Relaxed structures: PdCu3

The crystal structure of PdCu3 was changed from I4/mmm to P63/mmc or Pm-3m. The composition was held, and the atoms and the lattice relaxed within each structure's symmetry.

PdCu3 (I4/mmm), relaxed in LDA (VASP):
{"group": "I4/mmm", "cell": {"a": 3.657, "c": 7.091}, "sites": [["Cu", "2b", 0, 0, 0.5], ["Cu", "4d", 0, 0.5, 0.25], ["Pd", "2a", 0, 0, 0]]}

PdCu3 (I4/mmm), relaxed in r2SCAN+rVV10 (VASP):
{"group": "I4/mmm", "cell": {"a": 3.699, "c": 7.188}, "sites": [["Cu", "2b", 0, 0, 0.5], ["Cu", "4d", 0, 0.5, 0.25], ["Pd", "2a", 0, 0, 0]]}

PdCu3 (P63/mmc), relaxed in LDA (VASP):
{"group": "P6_3/mmc", "cell": {"a": 5.127, "c": 4.162}, "sites": [["Cu", "6h", 0.1632, 0.3264, 0.25], ["Pd", "2d", "1/3", "2/3", 0.75]]}

PdCu3 (P63/mmc), relaxed in r2SCAN+rVV10 (VASP):
{"group": "P6_3/mmc", "cell": {"a": 5.191, "c": 4.213}, "sites": [["Cu", "6h", 0.1631, 0.3262, 0.25], ["Pd", "2d", "1/3", "2/3", 0.75]]}
